Relaxed structures: Zn7S4Se3

The S and Se atoms of Zn7S4Se3 were arranged in different patterns on the sites that they share. All patterns used one cell of 14 atoms with 7 of these sites, and the atoms and the lattice relaxed.

Zn7S4Se3 (R3m), R3m order with 29% unlike pairs, relaxed in PBE (VASP):
{"group": "R3m", "cell": {"a": 3.939, "c": 67.581}, "sites": [["S", "3a", 0, 0, 0.1767], ["S", "3a", 0, 0, 0.3224], ["S", "3a", 0, 0, 0.4641], ["S", "3a", 0, 0, 0.7515], ["Se", "3a", 0, 0, 0.0367], ["Se", "3a", 0, 0, 0.6075], ["Se", "3a", 0, 0, 0.891], ["Zn", "3a", 0, 0, 0.1417], ["Zn", "3a", 0, 0, 0.2875], ["Zn", "3a", 0, 0, 0.4291], ["Zn", "3a", 0, 0, 0.5709], ["Zn", "3a", 0, 0, 0.7167], ["Zn", "3a", 0, 0, 0.8542], ["Zn", "3a", 0, 0, 0.9999]]}

Zn7S4Se3 (R3m), R3m order with 43% unlike pairs, relaxed in PBE (VASP):
{"group": "R3m", "cell": {"a": 3.938, "c": 67.6}, "sites": [["S", "3a", 0, 0, 0.1058], ["S", "3a", 0, 0, 0.2476], ["S", "3a", 0, 0, 0.535], ["S", "3a", 0, 0, 0.6767], ["Se", "3a", 0, 0, 0.3915], ["Se", "3a", 0, 0, 0.8207], ["Se", "3a", 0, 0, 0.9624], ["Zn", "3a", 0, 0, 0.1406], ["Zn", "3a", 0, 0, 0.2824], ["Zn", "3a", 0, 0, 0.4282], ["Zn", "3a", 0, 0, 0.5699], ["Zn", "3a", 0, 0, 0.7115], ["Zn", "3a", 0, 0, 0.8574], ["Zn", "3a", 0, 0, 0.9991]]}

Zn7S4Se3 (R3m), R3m order with 14% unlike pairs, relaxed in PBE (VASP):
{"group": "R3m", "cell": {"a": 3.939, "c": 67.598}, "sites": [["S", "3a", 0, 0, 0.2476], ["S", "3a", 0, 0, 0.535], ["S", "3a", 0, 0, 0.8224], ["S", "3a", 0, 0, 0.9601], ["Se", "3a", 0, 0, 0.1081], ["Se", "3a", 0, 0, 0.3915], ["Se", "3a", 0, 0, 0.675], ["Zn", "3a", 0, 0, 0.1448], ["Zn", "3a", 0, 0, 0.2825], ["Zn", "3a", 0, 0, 0.4281], ["Zn", "3a", 0, 0, 0.5699], ["Zn", "3a", 0, 0, 0.7116], ["Zn", "3a", 0, 0, 0.8573], ["Zn", "3a", 0, 0, 0.995]]}
